Relaxed structures: SiGe3S4Se4

One point defect at a time was put into SiGe3S4Se4: S vacancy (site 4 of 4); Ge vacancy (site 1 of 3); Ge vacancy (site 2 of 3). The perfect cell has 36 atoms. Its lattice was held, and the atoms relaxed.

A neutral S vacancy (site 4 of 4) in SiGe3S4Se4 (P1), 36-atom cell, relaxed in LDA (GPAW):
35
Lattice="-0.011 0.0119 9.2349 -8.2823 -2.7602 -4.6105 0.0111 -11.0504 -0.0156" pbc="T T T"
S -6.79 -5.469 -2.387
Se -6.98 -11.09 -2.341
S -4.254 -2.844 -2.259
Ge -5.505 -12.43 -1.099
Ge -5.524 -6.852 -1.147
Se -7.036 -8.35 -0.14
Se -1.382 -2.9 -0.134
S -4.059 -11.138 -0.005
S -1.418 -8.141 0.116
Se -4.144 -5.446 0.18
S -6.857 -2.621 0.228
Ge -2.66 -1.415 1.146
Si -8.226 -12.382 1.237
Si -2.737 -6.878 1.242
Se -7.188 -5.525 1.806
Se -1.169 -10.983 2.192
S -4.012 -8.235 2.267
S -1.41 -5.639 2.348
S -7.008 -11.037 2.366
Se -3.946 -2.747 2.612
Ge -2.691 -9.658 3.399
Ge -2.481 -4.224 3.751
Se -4.181 -11.101 4.509
S -6.927 -8.262 4.581
Se -6.818 -2.786 4.567
Se -1.303 -8.237 4.677
S -4.12 -5.432 4.77
Ge -0.461 -4.234 5.41
Ge -5.548 -9.618 5.711
Si -5.48 -4.148 5.81
S -1.307 -10.874 6.899
Se -1.643 -5.608 6.936
Se -4.066 -8.28 6.951
Ge -0.045 -1.368 7.927
Ge -0.043 -6.856 8.115

A neutral Ge vacancy (site 1 of 3) in SiGe3S4Se4 (P1), 36-atom cell, relaxed in LDA (GPAW):
35
Lattice="-0.011 0.0119 9.2349 -8.2823 -2.7602 -4.6105 0.0111 -11.0504 -0.0156" pbc="T T T"
S -6.753 -5.485 -2.368
Se -7.079 -11.073 -2.333
S -4.262 -2.837 -2.265
Ge -5.59 -12.461 -1.153
Ge -5.518 -6.954 -1.175
S -4.151 -11.201 -0.078
Se -7.01 -8.359 -0.032
S -1.489 -8.207 0.026
Se -4.189 -5.543 0.19
S -6.744 -2.714 0.34
Si -2.74 -6.967 1.238
Se -1.351 -1.928 1.218
Si -8.217 -12.526 1.261
Se -3.718 -2.01 1.294
Se -0.832 -10.832 2.188
S -4.011 -8.421 2.18
S -7.062 -11.115 2.365
S -1.526 -5.73 2.428
Se -7.089 -5.658 2.515
Ge -2.971 -4.051 3.153
Ge -2.694 -9.835 3.312
S -1.498 -2.809 4.45
Se -4.092 -11.298 4.516
S -6.873 -8.392 4.507
Se -1.248 -8.42 4.575
Se -6.739 -2.704 4.646
S -4.13 -5.405 4.672
Ge -5.543 -9.781 5.641
Ge -0.23 -4.128 5.663
Si -5.426 -4.195 5.797
S -1.344 -10.989 6.921
Se -4.077 -8.401 6.886
Se -1.634 -5.607 6.855
Ge -0.105 -6.904 8.079
Ge -0.098 -1.279 8.21

A neutral Ge vacancy (site 2 of 3) in SiGe3S4Se4 (P1), 36-atom cell, relaxed in LDA (GPAW):
35
Lattice="-0.011 0.0119 9.2349 -8.2823 -2.7602 -4.6105 0.0111 -11.0504 -0.0156" pbc="T T T"
Se -6.975 -11.058 -2.355
S -6.89 -5.382 -2.366
S -4.279 -2.836 -2.238
Ge -5.601 -6.819 -1.232
Ge -5.51 -12.4 -1.082
Se -7.048 -8.345 -0.187
S -4.053 -11.177 0.012
Se -4.126 -5.433 0.041
Se -1.309 -2.785 -0.033
S -1.39 -8.093 0.171
S -6.919 -2.583 0.197
Si -8.257 -12.336 1.212
Si -2.821 -6.883 1.185
Ge -2.879 -1.592 1.382
Se -7.022 -5.418 1.969
Se -1.251 -10.987 2.066
S -4.06 -8.214 2.255
S -1.622 -5.493 2.329
S -7.048 -10.984 2.353
Se -3.092 -4.005 3.244
Ge -2.656 -9.631 3.328
S -1.56 -2.776 4.297
Se -4.107 -11.104 4.47
Se -6.64 -2.708 4.456
S -6.927 -8.252 4.562
Se -1.337 -8.18 4.651
S -4.158 -5.463 4.858
Ge -5.548 -9.651 5.645
Ge -0.226 -4.154 5.583
Si -5.515 -4.128 5.825
Se -4.105 -8.177 6.809
S -1.312 -10.836 6.896
Se -1.64 -5.5 6.897
Ge -0.035 -1.27 7.998
Ge -0.081 -6.802 8.095
